Relaxed structures: YRu4P2

In YRu4P2, one Ru atom in 16 was replaced by Fe, Cu or Os. All runs used one cell of 28 atoms, in which the atoms and the lattice relaxed.

YRu4P2 (P42/mnm), relaxed in r2SCAN+rVV10:
{"group": "P4_2/mnm", "cell": {"a": 7.423, "c": 3.753}, "sites": [["P", "4f", 0.2253, 0.7747, 0.5], ["Ru", "8i", 0.0729, 0.336, 0.5], ["Y", "2a", 0, 0, 0]]}

YRu4P2 (P42/mnm), relaxed in HSE06:
{"group": "P4_2/mnm", "cell": {"a": 7.406, "c": 3.732}, "sites": [["P", "4f", 0.2258, 0.7742, 0.5], ["Ru", "8i", 0.072, 0.3362, 0.5], ["Y", "2a", 0, 0, 0]]}

YRu4P2 (P42/mnm), relaxed in HSE12:
{"group": "P4_2/mnm", "cell": {"a": 7.397, "c": 3.719}, "sites": [["P", "4f", 0.2256, 0.7744, 0.5], ["Ru", "8i", 0.0717, 0.3359, 0.5], ["Y", "2a", 0, 0, 0]]}

Fe substituting for Ru in YRu4P2 (P42/mnm), 1 in 16, spin-polarized, relaxed in r2SCAN:
28
Lattice="0 0 7.5246 7.4263 -0.0399 3.7623 -0.0398 7.4256 3.7623" pbc="T T T"
Ru 2.51 0.526 1.876
Ru 0.568 2.503 1.862
Ru 4.261 1.168 3.762
P 2.052 2.02 3.762
Ru 1.222 4.226 3.762
Ru 2.51 0.526 5.649
P 5.758 1.651 5.645
Y 3.694 3.688 5.644
P 1.626 5.769 5.633
Ru 0.568 2.503 5.663
Y 7.405 0.006 7.525
Ru 4.241 1.197 7.525
P 2.04 2.039 7.525
Ru 6.193 3.147 7.525
Fe 1.139 4.252 7.525
P 5.339 5.357 7.525
Ru 3.038 6.132 7.525
P 5.758 1.651 9.404
Y 3.694 3.688 9.405
Ru 6.879 4.901 9.398
P 1.626 5.769 9.416
Ru 4.886 6.834 9.404
Y 7.421 -0.028 11.287
Ru 6.176 3.137 11.287
P 5.363 5.352 11.287
Ru 3.144 6.186 11.287
Ru 6.879 4.901 13.176
Ru 4.886 6.834 13.169

Fe substituting for Ru in YRu4P2 (P42/mnm), 1 in 16, spin-polarized, relaxed in PBEsol:
28
Lattice="0 0 7.4796 7.3833 -0.0218 3.7398 -0.0219 7.3531 3.7398" pbc="T T T"
Ru 0.571 2.499 1.847
Ru 2.486 0.529 1.872
Ru 4.239 1.18 3.74
P 2.03 2.014 3.74
Ru 1.205 4.226 3.74
Ru 2.486 0.529 5.607
P 5.728 1.644 5.617
Ru 0.571 2.499 5.632
Y 3.679 3.661 5.616
P 1.631 5.669 5.65
Y 0.014 0.001 7.48
Y 7.373 -0.003 7.48
Ru 4.209 1.2 7.48
P 2.017 2.067 7.48
Ru 6.176 3.115 7.48
Fe 1.152 4.212 7.48
P 5.339 5.317 7.48
Ru 3.088 6.11 7.48
P 5.728 1.644 9.342
Y 3.679 3.661 9.343
P 1.631 5.669 9.309
Ru 6.835 4.854 9.369
Ru 4.872 6.787 9.352
Ru 6.181 3.105 11.219
P 5.336 5.314 11.219
Ru 3.12 6.138 11.219
Ru 6.835 4.854 13.07
Ru 4.872 6.787 13.087

Fe substituting for Ru in YRu4P2 (P42/mnm), 1 in 16, spin-polarized, relaxed in r2SCAN+rVV10:
28
Lattice="0 0 7.5085 7.4079 -0.0396 3.7542 -0.0395 7.4055 3.7542" pbc="T T T"
Ru 2.504 0.526 1.871
Ru 0.569 2.497 1.858
Ru 4.252 1.165 3.754
P 2.048 2.016 3.754
Ru 1.218 4.217 3.754
Ru 2.504 0.526 5.637
P 5.746 1.645 5.633
Y 3.685 3.678 5.632
P 1.62 5.751 5.622
Ru 0.569 2.497 5.65
Y 7.387 0.005 7.508
Ru 4.232 1.194 7.508
P 2.037 2.039 7.508
Ru 6.178 3.135 7.508
Fe 1.138 4.245 7.508
P 5.325 5.342 7.508
Ru 3.032 6.117 7.508
P 5.746 1.645 9.384
Y 3.685 3.678 9.384
Ru 6.858 4.888 9.378
P 1.62 5.751 9.395
Ru 4.873 6.816 9.385
Y 7.404 -0.028 11.263
Ru 6.163 3.126 11.263
P 5.348 5.336 11.263
Ru 3.134 6.169 11.263
Ru 6.858 4.888 13.148
Ru 4.873 6.816 13.141

Fe substituting for Ru in YRu4P2 (P42/mnm), 1 in 16, spin-polarized, relaxed in HSE06 (doubtful):
28
Lattice="0 0 7.4946 7.3956 -0.0618 3.7473 -0.0617 7.4014 3.7473" pbc="T T T"
Ru 2.514 0.521 1.86
Ru 0.557 2.489 1.863
Y 7.378 -0.048 3.747
Ru 4.239 1.135 3.747
P 2.054 1.997 3.747
Ru 1.209 4.19 3.747
Ru 2.514 0.521 5.634
P 5.734 1.629 5.626
Ru 0.557 2.489 5.631
Y 3.675 3.664 5.628
P 1.611 5.769 5.585
Y 7.369 0.005 7.495
Ru 4.233 1.178 7.495
P 2.038 1.968 7.495
Ru 6.164 3.145 7.495
Fe 1.064 4.244 7.495
P 5.288 5.338 7.495
Ru 2.969 6.091 7.495
P 5.734 1.629 9.363
Y 3.675 3.664 9.361
Ru 6.848 4.865 9.355
P 1.611 5.769 9.404
Ru 4.84 6.789 9.365
Ru 6.123 3.114 11.242
P 5.331 5.321 11.242
Ru 3.117 6.16 11.242
Ru 6.848 4.865 13.129
Ru 4.84 6.789 13.118

Fe substituting for Ru in YRu4P2 (P42/mnm), 1 in 16, spin-polarized, relaxed in HSE12 (doubtful):
28
Lattice="0 0 7.4833 7.3898 -0.0719 3.7416 -0.0718 7.3907 3.7416" pbc="T T T"
Ru 2.513 0.516 1.855
Ru 0.558 2.484 1.863
Y 7.367 -0.056 3.742
Ru 4.231 1.127 3.742
P 2.056 1.991 3.742
Ru 1.21 4.196 3.742
Ru 2.513 0.516 5.628
P 5.731 1.617 5.618
Ru 0.558 2.484 5.62
Y 3.673 3.649 5.626
P 1.598 5.766 5.583
Y 7.358 0.002 7.483
Ru 4.227 1.17 7.483
P 2.039 1.949 7.483
Ru 6.16 3.131 7.483
Fe 1.044 4.235 7.483
P 5.274 5.323 7.483
Ru 2.952 6.074 7.483
P 5.731 1.617 9.348
Y 3.673 3.649 9.341
Ru 6.836 4.85 9.338
P 1.598 5.766 9.384
Ru 4.824 6.771 9.353
Ru 6.108 3.108 11.225
P 5.32 5.305 11.225
Ru 3.1 6.142 11.225
Ru 6.836 4.85 13.112
Ru 4.824 6.771 13.097

Cu substituting for Ru in YRu4P2 (P42/mnm), 1 in 16, relaxed in r2SCAN:
28
Lattice="0 0 7.5078 7.4197 -0.0381 3.7539 -0.0382 7.4464 3.7539" pbc="T T T"
Ru 2.509 0.523 1.868
Ru 0.574 2.491 1.864
Ru 4.257 1.188 3.754
P 2.039 2.029 3.754
Ru 1.22 4.237 3.754
Ru 2.509 0.523 5.639
P 5.762 1.659 5.634
Ru 0.574 2.491 5.643
Y 3.679 3.697 5.639
P 1.628 5.777 5.64
Y 7.404 0.021 7.508
Ru 4.22 1.212 7.508
P 2.003 2.029 7.508
Ru 6.18 3.138 7.508
Cu 1.197 4.29 7.508
P 5.341 5.368 7.508
Ru 3.069 6.172 7.508
Y 7.378 7.397 7.508
P 5.762 1.659 9.381
Y 3.679 3.697 9.376
Ru 6.849 4.917 9.352
P 1.628 5.777 9.375
Ru 4.898 6.874 9.401
Ru 6.151 3.149 11.262
P 5.362 5.369 11.262
Ru 3.137 6.202 11.262
Ru 4.898 6.874 13.123
Ru 6.849 4.917 13.172

Cu substituting for Ru in YRu4P2 (P42/mnm), 1 in 16, relaxed in PBEsol:
28
Lattice="0 0 7.4858 7.368 -0.0342 3.7429 -0.0343 7.3928 3.7429" pbc="T T T"
Ru 2.494 0.528 1.862
Ru 0.584 2.482 1.86
Ru 4.234 1.175 3.743
P 2.024 2.016 3.743
Ru 1.206 4.223 3.743
Ru 2.494 0.528 5.623
P 5.723 1.65 5.617
Ru 0.584 2.482 5.626
Y 3.657 3.674 5.623
P 1.615 5.734 5.626
Y 7.354 0.022 7.486
Ru 4.201 1.199 7.486
P 1.992 2.023 7.486
Ru 6.145 3.102 7.486
Cu 1.187 4.271 7.486
P 5.305 5.329 7.486
Ru 3.049 6.138 7.486
Y 7.331 7.35 7.486
Y 3.657 3.674 9.349
Ru 6.791 4.881 9.323
P 1.615 5.734 9.345
P 5.723 1.65 9.355
Ru 4.86 6.821 9.374
Ru 6.119 3.112 11.229
P 5.331 5.328 11.229
Ru 3.112 6.162 11.229
Ru 6.791 4.881 13.135
Ru 4.86 6.821 13.083

Cu substituting for Ru in YRu4P2 (P42/mnm), 1 in 16, relaxed in r2SCAN+rVV10:
28
Lattice="0 0 7.491 7.4011 -0.038 3.7455 -0.0382 7.4255 3.7455" pbc="T T T"
Ru 2.503 0.523 1.864
Ru 0.576 2.485 1.86
Ru 4.248 1.185 3.746
P 2.035 2.024 3.746
Ru 1.215 4.228 3.746
Ru 2.503 0.523 5.627
P 5.749 1.653 5.622
Ru 0.576 2.485 5.631
Y 3.67 3.687 5.627
P 1.621 5.761 5.629
Y 7.387 0.019 7.491
Ru 4.211 1.209 7.491
P 2 2.027 7.491
Ru 6.165 3.127 7.491
Cu 1.193 4.28 7.491
P 5.326 5.353 7.491
Ru 3.06 6.156 7.491
Y 7.36 7.377 7.491
Ru 6.829 4.902 9.332
P 5.749 1.653 9.36
Y 3.67 3.687 9.355
P 1.621 5.761 9.353
Ru 4.884 6.854 9.379
Ru 6.139 3.137 11.237
P 5.347 5.353 11.237
Ru 3.128 6.184 11.237
Ru 6.829 4.902 13.141
Ru 4.884 6.854 13.094

Cu substituting for Ru in YRu4P2 (P42/mnm), 1 in 16, relaxed in HSE06:
28
Lattice="0 0 7.457 7.3923 -0.0504 3.7285 -0.0507 7.4105 3.7285" pbc="T T T"
Ru 2.513 0.524 1.853
Ru 0.541 2.468 1.853
Ru 4.244 1.181 3.729
P 2.03 2.004 3.729
Ru 1.201 4.191 3.729
Ru 2.513 0.524 5.604
P 5.734 1.632 5.595
Ru 0.541 2.468 5.604
Y 3.66 3.671 5.602
P 1.626 5.752 5.586
Y 7.378 0.015 7.457
Ru 4.219 1.203 7.457
P 2.003 1.973 7.457
Ru 6.157 3.162 7.457
Cu 1.197 4.256 7.457
P 5.306 5.358 7.457
Ru 3.03 6.149 7.457
Y 7.338 7.343 7.457
P 5.734 1.632 9.319
Y 3.66 3.671 9.312
Ru 6.825 4.869 9.301
P 1.626 5.752 9.328
Ru 4.858 6.826 9.329
Ru 6.13 3.147 11.186
P 5.319 5.354 11.186
Ru 3.109 6.174 11.186
Ru 4.858 6.826 13.042
Ru 6.825 4.869 13.07

Cu substituting for Ru in YRu4P2 (P42/mnm), 1 in 16, relaxed in HSE12:
28
Lattice="0 0 7.4377 7.3898 -0.0526 3.7188 -0.0529 7.4028 3.7188" pbc="T T T"
Ru 2.516 0.533 1.845
Ru 0.519 2.457 1.853
Ru 4.241 1.181 3.719
P 2.032 2.001 3.719
Ru 1.199 4.177 3.719
Y -0.053 7.381 3.719
Ru 2.516 0.533 5.592
P 5.725 1.619 5.578
Ru 0.519 2.457 5.585
Y 3.661 3.669 5.587
P 1.633 5.748 5.563
Y 7.374 0.013 7.438
Ru 4.235 1.206 7.438
P 2.011 1.954 7.438
Ru 6.155 3.191 7.438
Cu 1.207 4.231 7.438
P 5.297 5.364 7.438
Ru 3.012 6.146 7.438
P 5.725 1.619 9.298
Y 3.661 3.669 9.289
Ru 6.835 4.854 9.3
P 1.633 5.748 9.312
Ru 4.85 6.811 9.297
Ru 6.126 3.148 11.156
P 5.303 5.356 11.156
Ru 3.1 6.175 11.156
Ru 6.835 4.854 13.013
Ru 4.85 6.811 13.016

Os substituting for Ru in YRu4P2 (P42/mnm), 1 in 16, relaxed in r2SCAN:
28
Lattice="0 0 7.5274 7.4558 0.0004 3.7637 0.0004 7.4307 3.7637" pbc="T T T"
Ru 2.504 0.537 1.884
Ru 0.546 2.498 1.883
Y 7.45 0.006 3.764
Ru 4.262 1.219 3.764
P 2.044 2.038 3.764
Ru 1.22 4.258 3.764
Ru 2.504 0.537 5.644
P 5.776 1.68 5.645
Ru 0.546 2.498 5.645
Y 3.731 3.715 5.643
P 1.679 5.755 5.633
Ru 4.273 1.22 7.527
P 2.059 2.034 7.527
Ru 6.237 3.178 7.527
Os 1.22 4.257 7.527
P 5.41 5.391 7.527
Ru 3.185 6.203 7.527
P 5.776 1.68 9.41
Y 3.731 3.715 9.412
Ru 6.918 4.939 9.415
P 1.679 5.755 9.422
Ru 4.949 6.89 9.401
Ru 6.231 3.173 11.291
P 5.401 5.393 11.291
Ru 3.192 6.212 11.291
Y 7.454 7.425 11.291
Ru 6.918 4.939 13.167
Ru 4.949 6.89 13.181

Os substituting for Ru in YRu4P2 (P42/mnm), 1 in 16, relaxed in PBEsol:
28
Lattice="0 0 7.5034 7.4031 0.0003 3.7517 0.0003 7.3843 3.7517" pbc="T T T"
Ru 2.493 0.545 1.878
Ru 0.551 2.487 1.877
Y 7.397 0.006 3.752
Ru 4.244 1.205 3.752
P 2.031 2.026 3.752
Ru 1.207 4.24 3.752
Ru 2.493 0.545 5.626
P 5.734 1.669 5.627
Ru 0.551 2.487 5.627
Y 3.703 3.692 5.625
P 1.668 5.723 5.613
Ru 4.254 1.205 7.503
P 2.044 2.018 7.503
Ru 6.198 3.148 7.503
Os 1.205 4.238 7.503
P 5.371 5.356 7.503
Ru 3.152 6.17 7.503
P 5.734 1.669 9.38
Y 3.703 3.692 9.381
Ru 6.859 4.903 9.384
P 1.668 5.723 9.393
Ru 4.908 6.836 9.372
Ru 6.191 3.145 11.255
P 5.364 5.359 11.255
Ru 3.159 6.18 11.255
Y 7.401 7.38 11.255
Ru 6.859 4.903 13.126
Ru 4.908 6.836 13.139

Os substituting for Ru in YRu4P2 (P42/mnm), 1 in 16, relaxed in r2SCAN+rVV10:
28
Lattice="0 0 7.5099 7.4367 0.0003 3.7549 0.0003 7.4126 3.7549" pbc="T T T"
Ru 2.498 0.538 1.88
Ru 0.546 2.492 1.878
Y 7.431 0.006 3.755
Ru 4.254 1.216 3.755
P 2.041 2.035 3.755
Ru 1.216 4.249 3.755
Ru 2.498 0.538 5.63
P 5.762 1.674 5.632
Ru 0.546 2.492 5.632
Y 3.721 3.706 5.629
P 1.674 5.743 5.619
Ru 4.264 1.216 7.51
P 2.055 2.03 7.51
Ru 6.221 3.168 7.51
Os 1.217 4.249 7.51
P 5.395 5.376 7.51
Ru 3.175 6.188 7.51
P 5.762 1.674 9.388
Y 3.721 3.706 9.39
Ru 6.898 4.927 9.393
P 1.674 5.743 9.4
Ru 4.936 6.871 9.379
Ru 6.215 3.164 11.265
P 5.386 5.378 11.265
Ru 3.181 6.197 11.265
Y 7.435 7.407 11.265
Ru 6.898 4.927 13.137
Ru 4.936 6.871 13.15

Os substituting for Ru in YRu4P2 (P42/mnm), 1 in 16, relaxed in HSE06:
28
Lattice="0 0 7.4703 7.4191 -0.0007 3.7351 -0.0007 7.3951 3.7351" pbc="T T T"
Ru 2.492 0.529 1.872
Ru 0.539 2.488 1.863
Y 7.412 0.008 3.735
Ru 4.233 1.21 3.735
P 2.03 2.026 3.735
Ru 1.208 4.229 3.735
Ru 2.492 0.529 5.599
P 5.745 1.673 5.599
Ru 0.539 2.488 5.607
Y 3.715 3.695 5.591
P 1.672 5.727 5.576
Ru 4.25 1.211 7.47
P 2.051 2.02 7.47
Ru 6.206 3.166 7.47
Os 1.215 4.24 7.47
P 5.385 5.365 7.47
Ru 3.164 6.171 7.47
P 5.745 1.673 9.342
Y 3.715 3.695 9.349
Ru 6.888 4.913 9.344
Ru 4.921 6.859 9.325
P 1.672 5.727 9.364
Ru 6.202 3.164 11.205
P 5.377 5.369 11.205
Ru 3.184 6.185 11.205
Y 7.417 7.388 11.205
Ru 6.888 4.913 13.067
Ru 4.921 6.859 13.086

Os substituting for Ru in YRu4P2 (P42/mnm), 1 in 16, relaxed in HSE12:
28
Lattice="0 0 7.4497 7.4104 -0.0026 3.7249 -0.0026 7.3854 3.7249" pbc="T T T"
Ru 2.488 0.526 1.868
Ru 0.536 2.483 1.853
Y 7.402 0.008 3.725
Ru 4.221 1.205 3.725
P 2.027 2.023 3.725
Ru 1.206 4.216 3.725
P 1.668 5.721 5.548
Ru 2.488 0.526 5.582
P 5.739 1.669 5.577
Ru 0.536 2.483 5.596
Y 3.712 3.687 5.567
Ru 4.243 1.209 7.45
P 2.05 2.017 7.45
Ru 6.196 3.16 7.45
Os 1.218 4.24 7.45
P 5.377 5.355 7.45
Ru 3.152 6.155 7.45
P 5.739 1.669 9.322
Y 3.712 3.687 9.333
Ru 6.882 4.908 9.318
Ru 4.913 6.849 9.295
P 1.668 5.721 9.351
Ru 6.194 3.166 11.175
P 5.37 5.361 11.175
Ru 3.185 6.178 11.175
Y 7.405 7.377 11.175
Ru 6.882 4.908 13.031
Ru 4.913 6.849 13.054
